Relaxed structures: WTiSe2Te2

One point defect at a time was put into WTiSe2Te2: W-on-Ti antisite; Se-on-Te antisite; F interstitial. The perfect cell has 24 atoms. Its lattice was held, and the atoms relaxed.

WTiSe2Te2 (P-6m2), relaxed in rev-vdW-DF2 (Quantum ESPRESSO):
{"group": "P-6m2", "cell": {"a": 3.453, "c": 13.677}, "sites": [["Se", "2g", 0, 0, 0.3807], ["Te", "2h", "1/3", "2/3", 0.1386], ["Ti", "1a", 0, 0, 0], ["W", "1d", "1/3", "2/3", 0.5]]}

A neutral W-on-Ti antisite in WTiSe2Te2 (P-6m2), 24-atom cell, relaxed in rev-vdW-DF2 (Quantum ESPRESSO):
{"group": "P-6m2", "cell": {"a": 6.906, "c": 13.677}, "sites": [["Se", "2g", 0, 0, 0.3805], ["Se", "6n", 0.0002, 0.5001, 0.3807], ["Te", "2i", "2/3", "1/3", 0.1446], ["Te", "6n", 0.167, 0.3341, 0.1365], ["Ti", "3j", 0.503, 0.0061, 0], ["W", "1a", 0, 0, 0], ["W", "1f", "2/3", "1/3", 0.5], ["W", "3k", 0.1666, 0.3332, 0.5]]}

A neutral Se-on-Te antisite in WTiSe2Te2 (P-6m2), 24-atom cell, relaxed in rev-vdW-DF2 (Quantum ESPRESSO):
{"group": "P3m1", "cell": {"a": 6.906, "c": 13.677}, "sites": [["Se", "1a", 0, 0, 0.8813], ["Se", "1b", "1/3", "2/3", 0.3813], ["Se", "1b", "1/3", "2/3", 0.6197], ["Se", "3d", 0.3325, 0.1662, 0.62], ["Se", "3d", 0.3338, 0.1669, 0.3813], ["Te", "1a", 0, 0, 0.1399], ["Te", "3d", 0.0001, 0.5, 0.1359], ["Te", "3d", 0.5003, 0.0006, 0.8587], ["Ti", "1b", "1/3", "2/3", 0.0005], ["Ti", "3d", 0.3287, 0.1643, 0.9957], ["W", "1a", 0, 0, 0.5003], ["W", "3d", 0.5001, 0.0002, 0.5008]]}

A neutral F interstitial in WTiSe2Te2 (P-6m2), 24-atom cell, relaxed in rev-vdW-DF2 (Quantum ESPRESSO):
{"group": "P3m1", "cell": {"a": 6.906, "c": 13.677}, "sites": [["F", "1a", 0, 0, 0.2483], ["Se", "1c", "2/3", "1/3", 0.3853], ["Se", "1c", "2/3", "1/3", 0.623], ["Se", "3d", 0.1658, 0.3316, 0.6242], ["Se", "3d", 0.1689, 0.3378, 0.3865], ["Te", "1b", "1/3", "2/3", 0.1397], ["Te", "1b", "1/3", "2/3", 0.862], ["Te", "3d", 0.3271, 0.1636, 0.8544], ["Te", "3d", 0.3435, 0.1718, 0.1358], ["Ti", "1c", "2/3", "1/3", 0.9815], ["Ti", "3d", 0.1661, 0.3322, 0.999], ["W", "1b", "1/3", "2/3", 0.5071], ["W", "3d", 0.3326, 0.1663, 0.5044]]}
